Relaxed structures: CuRhO2

The amount of Pd in CuRhO2 was varied, by putting it in place of one Rh atom in cells of 28 and 16 atoms. In each cell the atoms and the lattice relaxed.

Pd substituting for Rh in CuRhO2 (R-3m), 14.3% Pd, spin-polarized, relaxed in PBEsol (VASP):
{"group": "R-3", "cell": {"a": 8.154, "c": 16.976}, "sites": [["Cu", "3b", 0, 0, 0.5], ["Cu", "18f", 0.0539, 0.2527, 0.1668], ["O", "6c", 0, 0, 0.3917], ["O", "18f", 0.0484, 0.2402, 0.2744], ["O", "18f", 0.0499, 0.246, 0.0597], ["Pd", "3a", 0, 0, 0], ["Rh", "18f", 0.047, 0.2368, 0.6672]]}

Pd substituting for Rh in CuRhO2 (R-3m), 25% Pd, spin-polarized, relaxed in PBEsol (VASP):
{"group": "R-3m", "cell": {"a": 6.165, "c": 17.039}, "sites": [["Cu", "3a", 0, 0, 0], ["Cu", "9e", 0, 0.5, 0], ["O", "6c", 0, 0, 0.1077], ["O", "18h", 0.0091, 0.5046, 0.8932], ["Pd", "3b", 0, 0, 0.5], ["Rh", "9d", 0, 0.5, 0.5]]}
